Relaxed structures: SrSn2Se3

Films of SrSn2Se3 were cut with (010) or (110) faces. Each has the bulk's composition, and bare surfaces. Indices refer to the conventional cell of the ordered crystal (Pmc21). The in-plane lattice was held at the bulk's, and all atoms relaxed.

SrSn2Se3 (Pmc21), relaxed in PBEsol:
{"group": "Pmc2_1", "cell": {"a": 4.018, "b": 11.025, "c": 7.404}, "sites": [["Se", "2a", 0, 0.3722, 0.3067], ["Se", "2b", 0.5, 0.0588, 0.3053], ["Se", "2b", 0.5, 0.2943, 0.7869], ["Sn", "2a", 0, 0.1786, 0.5341], ["Sn", "2b", 0.5, 0.4959, 0.5077], ["Sr", "2a", 0, 0.1323, 0.9991]]}

SrSn2Se3 (Pmc21), relaxed in r2SCAN:
{"group": "Pmc2_1", "cell": {"a": 4.082, "b": 11.184, "c": 7.574}, "sites": [["Se", "2a", 0, 0.3731, 0.312], ["Se", "2b", 0.5, 0.0662, 0.3101], ["Se", "2b", 0.5, 0.293, 0.7944], ["Sn", "2a", 0, 0.1834, 0.532], ["Sn", "2b", 0.5, 0.4999, 0.4927], ["Sr", "2a", 0, 0.13, 0.9987]]}

The (010) surface of SrSn2Se3 (Pmc21), 11.0 Å film, relaxed in HSE06:
12
Lattice="7.5698 0 0 0 4.0738 0 0 0 22.7274" pbc="T T F"
Se 1.936 2.037 6.328
Sn 3.753 0 6.958
Sr 0.185 0 7.816
Se 5.744 2.037 8.585
Se 2.686 0 9.567
Sn 4.165 2.037 10.678
Sn 0.38 2.037 12.05
Se 6.471 0 13.16
Se 1.959 2.037 14.142
Sr 3.97 0 14.911
Sn 7.538 0 15.769
Se 5.721 2.037 16.399

The (010) surface of SrSn2Se3 (Pmc21), 11.0 Å film, relaxed in PBEsol:
12
Lattice="7.4043 0 0 0 4.0175 0 0 0 22.7274" pbc="T T F"
Se 2.065 2.009 6.605
Sn 3.79 0 7.517
Sr 0.142 0 7.833
Se 5.738 2.009 9.071
Se 2.417 0 9.954
Sn 3.914 2.009 11.243
Sn 0.212 2.009 11.485
Se 6.119 0 12.774
Se 2.036 2.009 13.656
Sr 3.844 0 14.894
Sn 0.088 0 15.211
Se 5.767 2.009 16.123

The (010) surface of SrSn2Se3 (Pmc21), 11.0 Å film, relaxed in r2SCAN:
12
Lattice="7.5735 0 0 0 4.0823 0 0 0 22.7274" pbc="T T F"
Se 1.957 2.041 6.355
Sn 3.768 0 7.008
Sr 0.174 0 7.815
Se 5.769 2.041 8.664
Se 2.666 0 9.602
Sn 4.144 2.041 10.734
Sn 0.357 2.041 11.993
Se 6.453 0 13.125
Se 1.982 2.041 14.064
Sr 3.961 0 14.912
Sn 7.555 0 15.72
Se 5.744 2.041 16.372

The (110) surface of SrSn2Se3 (Pmc21), 11.3 Å film, relaxed in HSE06:
36
Lattice="7.5698 0 0 0 11.8894 0 0 0 23.8828" pbc="T T F"
Se 5.769 6.073 6.194
Sr 4.38 3.37 6.724
Sn 0.499 3.233 6.945
Se 2.126 1.066 7.096
Se 5.958 9.695 7.224
Sn 0.007 7.55 7.6
Sn 4.238 7.7 7.713
Se 2.206 4.914 8.037
Se 6.239 2.755 9.026
Sr 7.437 11.736 9.015
Sn 3.69 0.066 9.228
Se 2.166 9.799 9.718
Se 6.075 6.861 10.025
Sr 3.896 4.442 10.667
Sn 0.178 4.671 10.676
Se 2.352 1.701 11.059
Se 5.973 11.043 11.633
Sn 3.572 8.842 11.905
Sn 7.357 8.628 11.978
Se 2.188 6.426 12.25
Se 6.137 3.879 12.824
Sn 3.963 0.909 13.206
Sr 0.111 1.139 13.215
Se 2.29 10.608 13.858
Se 5.951 7.671 14.165
Sn 7.475 5.514 14.655
Se 2.454 2.825 14.857
Sr 3.652 5.734 14.868
Se 5.991 0.666 15.846
Sn 0.453 9.769 16.169
Sn 3.792 9.92 16.282
Se 2.174 7.774 16.659
Se 5.911 4.514 16.787
Sn 4.284 2.347 16.938
Sr 0.595 2.211 17.159
Se 1.984 11.396 17.689

The (110) surface of SrSn2Se3 (Pmc21), 11.3 Å film, relaxed in PBEsol:
36
Lattice="7.4043 0 0 0 11.7339 0 0 0 23.8828" pbc="T T F"
Se 5.716 6.013 6.362
Sr 4.204 3.414 6.78
Sn 0.397 3.283 6.994
Se 2.109 1.138 7.106
Se 5.729 9.714 7.454
Sn 0.039 7.553 7.801
Sn 4.087 7.616 7.896
Se 2.069 4.993 8.154
Se 6.005 2.684 9.068
Sr 0.028 11.669 9.087
Sn 3.759 0.017 9.201
Se 2.173 9.585 9.738
Se 5.9 6.827 10.137
Sr 3.802 4.366 10.69
Sn 0.172 4.539 10.734
Se 2.199 1.722 10.995
Se 5.804 10.928 11.599
Sn 3.706 8.678 11.914
Sn 0.004 8.563 11.969
Se 2.102 6.313 12.284
Se 5.901 3.786 12.888
Sn 3.874 0.968 13.149
Sr 0.1 1.141 13.193
Se 2.198 10.414 13.746
Se 5.875 7.656 14.145
Sn 0.057 5.49 14.682
Se 2.303 2.823 14.815
Sr 3.73 5.572 14.796
Se 5.772 0.514 15.728
Sn 0.385 9.625 15.986
Sn 3.741 9.688 16.082
Se 2.026 7.527 16.429
Se 5.811 4.369 16.777
Sn 4.099 2.224 16.888
Sr 0.502 2.094 17.103
Se 2.014 11.228 17.521

The (110) surface of SrSn2Se3 (Pmc21), 11.3 Å film, relaxed in r2SCAN:
36
Lattice="7.5735 0 0 0 11.9058 0 0 0 23.8828" pbc="T T F"
Se 5.771 6.073 6.21
Sr 4.389 3.355 6.705
Sn 0.498 3.218 6.935
Se 2.125 1.042 7.083
Se 5.96 9.713 7.256
Sn 0.012 7.557 7.609
Sn 4.24 7.71 7.729
Se 2.207 4.896 8.03
Se 6.239 2.76 9.027
Sr 7.443 11.761 9.033
Sn 3.693 0.063 9.214
Se 2.165 9.812 9.711
Se 6.078 6.867 10.028
Sr 3.9 4.435 10.652
Sn 0.18 4.675 10.687
Se 2.341 1.701 11.049
Se 5.988 11.062 11.656
Sn 3.564 8.859 11.897
Sn 7.351 8.635 11.985
Se 2.201 6.432 12.227
Se 6.127 3.887 12.834
Sn 3.967 0.913 13.196
Sr 0.113 1.153 13.23
Se 2.291 10.627 13.855
Se 5.952 7.681 14.172
Sn 7.48 5.525 14.669
Sr 3.656 5.732 14.85
Se 2.452 2.828 14.856
Se 5.994 0.691 15.853
Sn 0.453 9.784 16.154
Sn 3.798 9.937 16.274
Se 2.174 7.781 16.627
Se 5.912 4.546 16.8
Sn 4.285 2.37 16.948
Sr 0.602 2.233 17.177
Se 1.984 11.421 17.673
